Relaxed structures: PtAu2Cu4

One point defect at a time was put into PtAu2Cu4: Cu-on-Au antisite; Cu interstitial. The perfect cell has 28 atoms. Its lattice was held, and the atoms relaxed.

A neutral Cu-on-Au antisite in PtAu2Cu4 (I4/mmm), 28-atom cell, relaxed in r2SCAN:
{"group": "Fmmm", "cell": {"a": 10.91, "b": 10.91, "c": 14.288}, "sites": [["Au", "4a", 0, 0, 0], ["Au", "8e", 0.25, 0.25, 0], ["Au", "8f", 0.25, 0.25, 0.25], ["Au", "8i", 0, 0, 0.2504], ["Cu", "4b", 0, 0, 0.5], ["Cu", "32p", 0.1241, 0.1261, 0.1247], ["Cu", "32p", 0.1247, 0.1194, 0.3783], ["Pt", "8d", 0.25, 0, 0.25], ["Pt", "8h", 0, 0.2429, 0.5]]}

A neutral Cu-on-Au antisite in PtAu2Cu4 (I4/mmm), 28-atom cell, relaxed in PBEsol:
{"group": "Fmmm", "cell": {"a": 10.833, "b": 10.833, "c": 14.229}, "sites": [["Au", "4a", 0, 0, 0], ["Au", "8e", 0.25, 0.25, 0], ["Au", "8f", 0.25, 0.25, 0.25], ["Au", "8i", 0, 0, 0.2503], ["Cu", "4b", 0, 0, 0.5], ["Cu", "32p", 0.1243, 0.126, 0.1247], ["Cu", "32p", 0.1246, 0.1199, 0.3781], ["Pt", "8d", 0.25, 0, 0.25], ["Pt", "8h", 0, 0.2435, 0.5]]}

A neutral Cu interstitial in PtAu2Cu4 (I4/mmm), 28-atom cell, relaxed in r2SCAN:
{"group": "I4/mmm", "cell": {"a": 7.715, "c": 14.288}, "sites": [["Au", "8f", 0.25, 0.25, 0.25], ["Au", "8h", 0.2482, 0.2482, 0], ["Cu", "2b", 0, 0, 0.5], ["Cu", "16n", 0, 0.249, 0.1251], ["Cu", "16n", 0, 0.2503, 0.3748], ["Pt", "4c", 0, 0.5, 0], ["Pt", "4e", 0, 0, 0.2498]]}

A neutral Cu interstitial in PtAu2Cu4 (I4/mmm), 28-atom cell, relaxed in PBEsol:
{"group": "I4/mmm", "cell": {"a": 7.66, "c": 14.229}, "sites": [["Au", "8f", 0.25, 0.25, 0.25], ["Au", "8h", 0.2481, 0.2481, 0], ["Cu", "2b", 0, 0, 0.5], ["Cu", "16n", 0, 0.2491, 0.1252], ["Cu", "16n", 0, 0.2507, 0.3747], ["Pt", "4c", 0, 0.5, 0], ["Pt", "4e", 0, 0, 0.25]]}
